Fe2Rh2In2Pb3 (Fmmm)

The starting structure is that of Rh4Pb5 (Fmmm), with the Rh on one of its sites replaced by Fe, and the Pb on one of its sites replaced by In.

Method
VASP relaxed the atoms and the lattice in PBE, with PBE PAW potentials (Fe_pv, Rh_pv, In_d, Pb_d), a 520 eV cutoff, Gaussian smearing of 0.1 eV and 5×5×5 k-points along the computed cell's own vectors. The spins are collinear and spin–orbit coupling is left out, so no moment has an orbital part. An atom's moment is the part within a sphere round it, so the atoms' moments needn't add up to the cell's. In a test, such moments on V to Ni lay typically 0.2 to 0.4 μB from measured ordered moments. In a test, a search of spin orders like the one below ended with antiparallel spins for three in four known antiferromagnets, and with parallel ones for seven in eight ferromagnets.

Computing times, on virtual CPUs of a shared Intel Xeon server
Method | k-points | Work | Runs | Total CPU time
PBE (VASP) | 5×5×5 | 1 cell of 18 atoms, relaxed | 8 | 10 h
A total includes any relaxation, mostly from another method's geometry, and further runs for band edges, spin states, other properties or references, whose cells and meshes can differ.

The PBE formation energy is against the pure elements, each relaxed by the same method, and has no fitted corrections. In a test on known compounds, such values lay typically 0.05 eV per atom from measured enthalpies, and over 0.18 in one case of ten.

Structure
The crystal is orthorhombic (Fmmm). Its 18-atom cell in POSCAR format:
Fe2Rh2In2Pb3
1.0
2.816 4.7818 0
-2.816 4.7818 0
2.816 0 13.7618
Fe Rh In Pb
4 4 4 6
Direct
0.5846 0.9154 0.8309
0.4154 0.0846 0.1691
0.0846 0.4154 0.8309
0.9154 0.5846 0.1691
0.0856 0.9144 0.8287
0.9144 0.0856 0.1713
0.75 0.75 0.5
0.25 0.25 0.5
0.0023 0.338 0.3356
0.338 0.0023 0.6644
0.662 0.9977 0.3356
0.9977 0.662 0.6644
0.1706 0.1706 0
0.592 0.408 0.8161
0.8294 0.8294 0
0.408 0.592 0.1839
0.7152 0.2848 0.5696
0.2848 0.7152 0.4304

Spin moments in μB, in the same order of atoms:
PBE: 2.54 −2.54 2.54 −2.54 0.17 −0.17 0.00 0.00 0.04 −0.04 0.04 −0.04 0.00 −0.07 0.00 0.07 0.00 0.00

Results
Net spin moment of the 18-atom cell: PBE gives 0.00 μB
Formation energy: PBE gives 0.036 eV/atom
Volume: PBE gives 20.59 Å³ per atom

In PBE the state given has antiparallel spins that cancel, and no gap or one of under 0.1 eV. Its spins started with sizes of 3 μB on Fe. The crystal was first relaxed from a start with parallel spins, and two other patterns of signs were then tried at that geometry. The lower lay 4 meV per atom of Fe below the first state, so it was relaxed in its turn and is the one given. The first had parallel spins, with a net moment of 9.84 μB for this cell. So small a difference leaves the true order open. The relaxation kept the symmetry of the atoms and their starting spins. Any distortions of under 0.02 Å were then averaged out.

As the formation energy is positive, the crystal is unstable against its elements in this method.